Relaxed structures: CdHgSe2

In CdHgSe2, one Se atom in 16 was replaced by As, Br or Bi. All runs used one cell of 32 atoms, in which the atoms and the lattice relaxed.

CdHgSe2 (I-42d), relaxed in GAM (VASP):
{"group": "I-42d", "cell": {"a": 6.362, "c": 12.718}, "sites": [["Cd", "4b", 0, 0, 0.5], ["Hg", "4a", 0, 0, 0], ["Se", "8d", 0.2457, 0.25, 0.625]]}

CdHgSe2 (I-42d), relaxed in LDA (CP2K):
{"group": "I-42d", "cell": {"a": 6.065, "c": 12.108}, "sites": [["Cd", "4b", 0, 0, 0.5], ["Hg", "4a", 0, 0, 0], ["Se", "8d", 0.2477, 0.25, 0.625]]}

As substituting for Se in CdHgSe2 (I-42d), 1 in 16, relaxed in r2SCAN (our DFT code):
32
Lattice="-6.0993 -6.1217 -0.0072 -6.0993 6.1217 -0.0072 -0.0145 6.1217 -12.4634" pbc="T T T"
Cd -3.077 3.093 -12.452
Hg -0.072 6.128 -12.403
Se -7.658 1.59 -10.895
Se -10.678 4.562 -10.94
Se -4.593 4.633 -10.914
Se -7.64 7.686 -10.918
Cd -9.137 6.098 -9.413
Cd -3.04 6.134 -9.357
Hg -5.894 2.944 -9.274
Hg -6.13 9.228 -9.298
As -4.583 1.352 -7.795
Se -7.579 4.601 -7.849
Se -4.583 7.643 -7.795
Se -1.588 4.601 -7.741
Hg -3.273 2.944 -6.316
Hg -9.136 3.106 -6.299
Cd -6.129 -0.024 -6.184
Cd -6.127 6.134 -6.233
Se -4.589 -1.559 -4.658
Se -7.626 1.564 -4.679
Se -1.509 1.59 -4.695
Se -4.574 4.633 -4.676
Hg -2.995 0.006 -3.18
Cd -6.09 -3.082 -3.086
Hg -9.147 0.041 -3.102
Cd -6.089 3.093 -3.138
Se -7.626 -1.537 -1.567
Se -4.567 1.54 -1.616
Se -7.626 4.583 -1.567
Se -10.684 1.54 -1.518
Hg -6.105 0.041 -0.032
Cd -3.063 3.04 -0.04

As substituting for Se in CdHgSe2 (I-42d), 1 in 16, relaxed in PBEsol (our DFT code):
32
Lattice="-6.0573 -6.0698 -0.0032 -6.0573 6.0698 -0.0032 -0.0063 6.0698 -12.3486" pbc="T T T"
Cd -3.04 3.065 -12.332
Hg -0.047 6.074 -12.3
Se -7.602 1.564 -10.796
Se -10.595 4.528 -10.826
Se -4.555 4.58 -10.802
Se -7.573 7.611 -10.816
Cd -9.083 6.067 -9.311
Cd -3.017 6.075 -9.265
Hg -5.909 2.929 -9.193
Hg -6.08 9.14 -9.221
Se -7.539 4.564 -7.768
As -4.547 1.379 -7.72
Se -1.555 4.564 -7.672
Se -4.547 7.577 -7.72
Hg -3.185 2.929 -6.247
Hg -9.071 3.07 -6.223
Cd -6.077 6.075 -6.175
Cd -6.069 -0.002 -6.133
Se -4.557 -1.542 -4.617
Se -7.578 1.541 -4.627
Se -1.492 1.564 -4.645
Se -4.539 4.58 -4.638
Cd -6.046 -3.049 -3.055
Hg -9.097 0.028 -3.071
Hg -2.989 0.004 -3.137
Cd -6.054 3.065 -3.109
Se -4.538 1.531 -1.595
Se -7.572 -1.521 -1.548
Se -10.607 1.531 -1.5
Se -7.572 4.547 -1.548
Hg -6.048 0.028 -0.025
Cd -3.041 3.021 -0.036

As substituting for Se in CdHgSe2 (I-42d), 1 in 16, relaxed in GAM (VASP):
32
Lattice="-6.3153 -6.3302 -0.0013 -6.3153 6.3302 -0.0013 -0.0025 6.3302 -12.8735" pbc="T T T"
Cd -3.165 3.187 -12.868
Hg -0.04 6.34 -12.844
Se -7.926 1.616 -11.26
Se -11.033 4.73 -11.286
Se -4.722 4.775 -11.27
Se -7.905 7.932 -11.278
Cd -9.461 6.321 -9.71
Cd -3.148 6.344 -9.664
Hg -6.146 3.057 -9.591
Hg -6.329 9.525 -9.623
Se -7.868 4.776 -8.073
As -4.738 1.453 -8.047
Se -1.608 4.776 -8.021
Se -4.738 7.895 -8.047
Hg -3.33 3.057 -6.503
Hg -9.462 3.194 -6.472
Cd -6.331 -0.009 -6.385
Cd -6.328 6.344 -6.43
Se -4.758 -1.6 -4.809
Se -7.886 1.602 -4.817
Se -1.55 1.616 -4.833
Se -4.754 4.775 -4.824
Cd -6.314 -3.174 -3.199
Hg -9.485 0.019 -3.197
Hg -3.121 0.01 -3.248
Cd -6.311 3.187 -3.226
Se -7.894 -1.599 -1.611
Se -11.059 1.614 -1.58
Se -4.729 1.614 -1.642
Se -7.894 4.728 -1.611
Hg -6.304 0.019 -0.025
Cd -3.16 3.156 -0.022

As substituting for Se in CdHgSe2 (I-42d), 1 in 16, relaxed in HSE06 (our DFT code):
32
Lattice="-6.1093 -6.1181 -0.0035 -6.1093 6.1181 -0.0035 -0.007 6.1181 -12.4838" pbc="T T T"
Cd -3.065 3.085 -12.472
Hg -0.042 6.124 -12.448
Se -7.66 1.567 -10.92
Se -10.694 4.569 -10.946
Se -4.593 4.616 -10.927
Se -7.637 7.666 -10.936
Cd -9.167 6.117 -9.411
Cd -3.044 6.123 -9.368
Hg -5.969 2.963 -9.309
Hg -6.125 9.201 -9.334
As -4.586 1.425 -7.805
Se -7.617 4.595 -7.842
Se -1.556 4.595 -7.769
Se -4.586 7.639 -7.805
Hg -3.203 2.963 -6.301
Hg -9.157 3.083 -6.28
Cd -6.115 -0.002 -6.202
Cd -6.129 6.123 -6.242
Se -4.588 -1.549 -4.668
Se -7.645 1.548 -4.678
Se -1.512 1.567 -4.69
Se -4.58 4.616 -4.683
Hg -3.021 0.006 -3.159
Cd -6.101 -3.069 -3.097
Hg -9.172 0.024 -3.104
Cd -6.107 3.085 -3.138
Se -7.637 -1.531 -1.565
Se -4.578 1.541 -1.603
Se -7.637 4.587 -1.565
Se -10.697 1.541 -1.527
Hg -6.103 0.024 -0.026
Cd -3.064 3.049 -0.029

As substituting for Se in CdHgSe2 (I-42d), 1 in 16, relaxed in LDA (CP2K):
32
Lattice="-6.0142 -6.0232 -0.0026 -6.0142 6.0232 -0.0026 -0.0052 6.0232 -12.2527" pbc="T T T"
Cd -3.015 3.041 -12.235
Hg -0.042 6.023 -12.204
Se -7.546 1.55 -10.712
Se -10.518 4.493 -10.739
Se -4.523 4.543 -10.718
Se -7.514 7.55 -10.732
Cd -9.024 6.03 -9.229
Cd -2.995 6.026 -9.191
Hg -6.036 9.067 -9.153
Hg -5.881 2.914 -9.128
As -4.514 1.381 -7.66
Se -7.487 4.526 -7.708
Se -4.514 7.521 -7.66
Se -1.541 4.526 -7.612
Hg -3.147 2.914 -6.192
Hg -9.006 3.044 -6.17
Cd -6.018 0.007 -6.093
Cd -6.033 6.026 -6.129
Se -4.524 -1.53 -4.583
Se -7.528 1.526 -4.591
Se -1.482 1.55 -4.608
Se -4.504 4.543 -4.601
Hg -2.971 0 -3.113
Cd -6.013 3.041 -3.085
Cd -6.002 -3.026 -3.03
Hg -9.033 0.026 -3.045
Se -4.506 1.515 -1.585
Se -7.518 -1.507 -1.535
Se -10.531 1.515 -1.485
Se -7.518 4.515 -1.535
Hg -6.004 0.026 -0.024
Cd -3.021 2.997 -0.037

Br substituting for Se in CdHgSe2 (I-42d), 1 in 16, relaxed in r2SCAN (our DFT code):
32
Lattice="-6.198 -6.2025 -0.0063 -6.198 6.2025 -0.0063 -0.0127 6.2025 -12.3995" pbc="T T T"
Cd -9.298 9.287 -12.404
Se -7.796 1.488 -10.892
Se -10.843 4.646 -10.871
Se -4.603 4.686 -10.877
Se -7.795 7.729 -10.853
Hg -6.496 3.373 -9.625
Cd -9.258 6.116 -9.358
Hg -6.181 9.253 -9.363
Cd -3.124 6.215 -9.263
Br -4.656 1.513 -7.754
Se -1.528 4.661 -7.798
Se -4.656 7.745 -7.754
Se -7.785 4.661 -7.711
Cd -6.252 -0.086 -6.158
Hg -9.33 3.05 -6.152
Cd -6.189 6.215 -6.246
Hg -2.817 3.373 -5.884
Se -7.716 1.527 -4.663
Se -4.668 -1.556 -4.644
Se -1.517 1.488 -4.617
Se -4.71 4.686 -4.632
Cd -6.191 -3.122 -3.105
Hg -9.282 -0.001 -3.066
Cd -6.213 3.085 -3.111
Hg -3.137 -0.021 -3.033
Se -7.749 -1.607 -1.558
Se -10.828 1.584 -1.564
Se -4.67 1.584 -1.551
Se -7.749 4.608 -1.558
Hg -6.163 6.182 -0.076
Hg -6.216 -0.001 -0.05
Cd -3.11 3.08 -0.004

Br substituting for Se in CdHgSe2 (I-42d), 1 in 16, relaxed in PBEsol (our DFT code):
32
Lattice="-6.1456 -6.1505 -0.004 -6.1456 6.1505 -0.004 -0.0081 6.1505 -12.2869" pbc="T T T"
Se -7.721 1.477 -10.788
Se -10.751 4.608 -10.769
Se -4.562 4.637 -10.776
Se -7.72 7.671 -10.755
Hg -6.412 3.319 -9.498
Cd -9.173 6.068 -9.274
Hg -6.127 9.181 -9.269
Cd -3.098 6.165 -9.186
Br -4.614 1.513 -7.682
Se -1.514 4.625 -7.731
Se -4.614 7.682 -7.682
Se -7.714 4.625 -7.634
Cd -6.13 6.165 -6.178
Cd -6.201 -0.083 -6.094
Hg -9.247 3.031 -6.1
Hg -2.817 3.319 -5.867
Se -4.623 -1.543 -4.6
Se -7.654 1.521 -4.614
Se -1.508 1.477 -4.576
Se -4.667 4.637 -4.589
Cd -6.144 -3.09 -3.077
Cd -6.156 3.056 -3.069
Hg -9.205 -0.007 -3.048
Hg -3.109 -0.015 -3.01
Se -10.739 1.565 -1.556
Se -7.683 -1.584 -1.541
Se -4.627 1.565 -1.526
Se -7.683 4.577 -1.541
Hg -6.112 6.136 -0.068
Hg -6.161 -0.007 -0.033
Cd -9.21 3.056 -0.013
Cd -3.076 3.061 -0.001

Br substituting for Se in CdHgSe2 (I-42d), 1 in 16, relaxed in GAM (VASP):
32
Lattice="-6.4029 -6.4074 -0.0077 -6.4029 6.4074 -0.0077 -0.0155 6.4074 -12.8074" pbc="T T T"
Se -8.069 1.564 -11.24
Se -11.204 4.79 -11.227
Se -4.758 4.834 -11.23
Se -8.058 8.003 -11.213
Hg -6.658 3.442 -9.904
Cd -9.554 6.311 -9.706
Cd -3.225 6.414 -9.574
Hg -6.397 9.566 -9.638
Br -4.812 1.521 -8.01
Se -8.034 4.831 -7.995
Se -1.59 4.831 -8.025
Se -4.812 7.98 -8.01
Hg -9.629 3.158 -6.391
Cd -6.399 6.414 -6.447
Cd -6.473 -0.096 -6.323
Hg -2.965 3.442 -6.117
Se -4.823 -1.618 -4.802
Se -7.969 1.595 -4.815
Se -1.555 1.564 -4.781
Se -4.866 4.834 -4.791
Cd -6.392 -3.216 -3.196
Hg -9.597 0.014 -3.166
Hg -3.224 -0.02 -3.161
Cd -6.412 3.191 -3.208
Se -8.006 -1.65 -1.611
Se -11.2 1.638 -1.607
Se -4.811 1.638 -1.614
Se -8.006 4.76 -1.611
Hg -6.414 0.014 -0.055
Hg -6.384 6.387 -0.053
Cd -9.599 3.191 -0.013
Cd -3.216 3.192 -0.018

Br substituting for Se in CdHgSe2 (I-42d), 1 in 16, relaxed in HSE06 (our DFT code):
32
Lattice="-6.2025 -6.2096 -0.0093 -6.2025 6.2096 -0.0093 -0.0186 6.2096 -12.4206" pbc="T T T"
Se -7.806 1.504 -10.915
Se -10.866 4.643 -10.895
Se -4.625 4.686 -10.9
Se -7.794 7.749 -10.878
Hg -6.495 3.365 -9.632
Cd -9.263 6.119 -9.401
Hg -6.197 9.268 -9.362
Cd -3.134 6.221 -9.287
Br -4.664 1.49 -7.77
Se -1.54 4.667 -7.8
Se -4.664 7.758 -7.77
Se -7.787 4.667 -7.74
Cd -6.193 6.221 -6.252
Hg -9.333 3.059 -6.187
Cd -6.266 -0.091 -6.148
Hg -2.832 3.365 -5.908
Se -4.663 -1.566 -4.654
Se -7.736 1.539 -4.671
Se -1.521 1.504 -4.625
Se -4.702 4.686 -4.64
Cd -6.192 -3.122 -3.098
Hg -9.294 0.006 -3.08
Hg -3.134 -0.024 -3.061
Cd -6.218 3.089 -3.111
Se -7.755 -1.588 -1.564
Se -10.843 1.571 -1.564
Se -4.668 1.571 -1.565
Se -7.755 4.63 -1.564
Hg -6.175 6.186 -0.059
Hg -6.217 0.006 -0.048
Cd -9.293 3.089 -0.017
Cd -3.116 3.088 -0.021

Br substituting for Se in CdHgSe2 (I-42d), 1 in 16, relaxed in LDA (CP2K):
32
Lattice="-6.098 -6.0999 -0.0006 -6.098 6.0999 -0.0006 -0.0012 6.0999 -12.1839" pbc="T T T"
Cd -3.049 9.137 -12.177
Se -7.645 1.464 -10.69
Se -10.664 4.576 -10.674
Se -4.522 4.593 -10.68
Se -7.646 7.609 -10.664
Hg -6.33 3.268 -9.379
Cd -9.088 6.02 -9.194
Hg -6.071 9.11 -9.188
Cd -3.068 6.116 -9.112
Se -1.496 4.582 -7.673
Br -4.574 1.537 -7.615
Se -7.652 4.582 -7.558
Se -4.574 7.621 -7.615
Cd -6.081 6.116 -6.119
Cd -6.159 -0.08 -6.037
Hg -9.176 3.01 -6.043
Hg -2.819 3.268 -5.851
Se -4.583 -1.524 -4.558
Se -7.601 1.509 -4.567
Se -4.627 4.593 -4.551
Se -1.503 1.464 -4.541
Cd -6.1 -3.063 -3.054
Hg -9.136 -0.015 -3.023
Hg -3.082 -0.008 -2.982
Cd -6.107 3.031 -3.037
Se -7.623 -1.569 -1.524
Se -10.655 1.55 -1.544
Se -4.59 1.55 -1.503
Se -7.623 4.544 -1.524
Hg -6.065 6.092 -0.065
Hg -6.109 -0.015 -0.025
Cd -9.139 3.031 -0.011

Bi substituting for Se in CdHgSe2 (I-42d), 1 in 16, relaxed in r2SCAN (our DFT code):
32
Lattice="-6.1176 -6.144 0.007 -6.1176 6.144 0.007 0.0139 6.144 -12.6055" pbc="T T T"
Cd -3.045 3.129 -12.574
Hg -0.083 6.141 -12.52
Se -10.702 4.512 -11.101
Se -4.55 4.72 -11.072
Se -7.573 7.734 -11.076
Se -7.682 1.612 -11.029
Cd -8.994 5.982 -9.736
Hg -5.917 3.074 -9.47
Cd -3.012 6.187 -9.466
Hg -6.098 9.252 -9.372
Bi -4.579 1.231 -7.873
Se -7.6 4.63 -7.905
Se -4.579 7.652 -7.873
Se -1.559 4.63 -7.842
Hg -9.178 3.108 -6.367
Hg -3.242 3.074 -6.277
Cd -6.147 6.187 -6.28
Cd -6.282 -0.162 -6.004
Se -7.703 1.59 -4.664
Se -1.477 1.612 -4.717
Se -4.609 4.72 -4.674
Se -4.575 -1.632 -4.638
Hg -2.958 -0.003 -3.234
Cd -6.114 3.129 -3.172
Cd -6.091 -3.126 -3.038
Hg -9.207 0.074 -3.032
Se -4.567 1.547 -1.71
Se -7.645 -1.539 -1.567
Se -7.645 4.597 -1.567
Se -10.723 1.547 -1.423
Hg -6.084 0.074 -0.102
Cd -3.082 3.018 -0.103

Bi substituting for Se in CdHgSe2 (I-42d), 1 in 16, relaxed in PBEsol (our DFT code):
32
Lattice="-6.0708 -6.0916 0.0061 -6.0708 6.0916 0.0061 0.0121 6.0916 -12.4967" pbc="T T T"
Cd -3.015 3.098 -12.464
Hg -0.06 6.085 -12.426
Se -10.619 4.475 -11.001
Se -4.521 4.663 -10.97
Se -7.514 7.659 -10.981
Se -7.63 1.58 -10.942
Cd -8.958 5.958 -9.632
Hg -5.956 3.066 -9.409
Cd -2.998 6.121 -9.378
Hg -6.054 9.161 -9.306
Bi -4.546 1.286 -7.806
Se -7.564 4.595 -7.833
Se -1.527 4.595 -7.779
Se -4.546 7.586 -7.806
Hg -9.108 3.07 -6.3
Hg -3.135 3.066 -6.202
Cd -6.093 6.121 -6.234
Cd -6.204 -0.134 -5.974
Se -1.461 1.58 -4.669
Se -4.542 -1.617 -4.604
Se -7.648 1.567 -4.624
Se -4.57 4.663 -4.642
Hg -2.96 -0.007 -3.192
Cd -6.076 3.098 -3.147
Cd -6.046 -3.094 -3.014
Hg -9.143 0.06 -3.017
Se -4.538 1.536 -1.69
Se -7.587 -1.524 -1.554
Se -7.587 4.562 -1.554
Se -10.636 1.536 -1.419
Hg -6.03 0.06 -0.092
Cd -3.057 2.997 -0.101

Bi substituting for Se in CdHgSe2 (I-42d), 1 in 16, relaxed in GAM (VASP):
32
Lattice="-6.3441 -6.3714 0.0089 -6.3441 6.3714 0.0089 0.0179 6.3714 -13.0058" pbc="T T T"
Cd -3.143 3.229 -12.982
Hg -0.053 6.375 -12.963
Se -7.974 1.634 -11.403
Se -11.078 4.698 -11.448
Se -4.696 4.875 -11.433
Se -7.866 7.993 -11.432
Cd -9.346 6.219 -10.018
Hg -6.213 3.221 -9.806
Cd -3.134 6.41 -9.774
Hg -6.31 9.565 -9.706
Bi -4.747 1.375 -8.122
Se -7.914 4.823 -8.124
Se -1.579 4.823 -8.119
Se -4.747 7.927 -8.122
Hg -9.528 3.194 -6.529
Cd -6.36 6.41 -6.47
Hg -3.28 3.221 -6.438
Cd -6.491 -0.152 -6.217
Se -4.76 -1.673 -4.787
Se -7.972 1.622 -4.803
Se -1.52 1.634 -4.841
Se -4.798 4.875 -4.811
Hg -3.096 0.004 -3.289
Cd -6.351 3.229 -3.262
Cd -6.322 -3.229 -3.153
Hg -9.557 0.051 -3.127
Se -4.744 1.626 -1.733
Se -7.928 -1.611 -1.615
Se -7.928 4.753 -1.615
Se -11.112 1.626 -1.496
Hg -6.298 0.051 -0.102
Cd -3.189 3.143 -0.085

Bi substituting for Se in CdHgSe2 (I-42d), 1 in 16, relaxed in HSE06 (our DFT code):
32
Lattice="-6.1284 -6.1577 0.0066 -6.1284 6.1577 0.0066 0.0131 6.1577 -12.5801" pbc="T T T"
Cd -3.045 3.128 -12.552
Hg -0.058 6.159 -12.519
Se -10.725 4.53 -11.077
Se -4.56 4.72 -11.052
Se -7.59 7.736 -11.052
Se -7.682 1.595 -11.019
Cd -9.034 6.005 -9.688
Hg -5.968 3.099 -9.462
Cd -3.022 6.199 -9.447
Hg -6.111 9.262 -9.374
Bi -4.588 1.289 -7.858
Se -7.627 4.633 -7.878
Se -4.588 7.681 -7.858
Se -1.549 4.633 -7.837
Hg -9.194 3.105 -6.335
Hg -3.209 3.099 -6.253
Cd -6.154 6.199 -6.269
Cd -6.27 -0.152 -6.02
Se -7.715 1.579 -4.657
Se -1.494 1.595 -4.697
Se -4.616 4.72 -4.663
Se -4.579 -1.628 -4.632
Hg -2.99 0.001 -3.203
Cd -6.132 3.128 -3.164
Cd -6.109 -3.128 -3.046
Hg -9.224 0.061 -3.039
Se -4.583 1.551 -1.687
Se -7.659 -1.537 -1.564
Se -7.659 4.615 -1.564
Se -10.734 1.551 -1.442
Hg -6.094 0.061 -0.09
Cd -3.08 3.029 -0.089

Bi substituting for Se in CdHgSe2 (I-42d), 1 in 16, relaxed in LDA (CP2K):
32
Lattice="-6.03 -6.0447 0.0055 -6.03 6.0447 0.0055 0.011 6.0447 -12.3881" pbc="T T T"
Cd -2.992 3.069 -12.353
Hg -0.05 6.028 -12.318
Se -7.583 1.558 -10.853
Se -10.545 4.442 -10.897
Se -4.495 4.624 -10.877
Se -7.465 7.59 -10.883
Cd -8.922 5.933 -9.512
Hg -5.952 3.048 -9.354
Cd -2.983 6.068 -9.289
Hg -6.02 9.086 -9.233
Se -7.513 4.55 -7.764
Bi -4.516 1.33 -7.738
Se -1.518 4.55 -7.713
Se -4.516 7.532 -7.738
Hg -9.041 3.041 -6.238
Cd -6.049 6.068 -6.188
Hg -3.08 3.048 -6.123
Cd -6.14 -0.111 -5.959
Se -4.516 -1.603 -4.574
Se -7.596 1.546 -4.588
Se -1.448 1.558 -4.623
Se -4.536 4.624 -4.6
Hg -2.951 -0.017 -3.164
Cd -6.04 3.069 -3.123
Cd -6.002 -3.068 -2.989
Hg -9.081 0.059 -2.993
Se -4.509 1.52 -1.678
Se -7.536 -1.511 -1.542
Se -7.536 4.528 -1.542
Se -10.564 1.52 -1.405
Hg -5.991 0.059 -0.09
Cd -3.04 2.977 -0.1
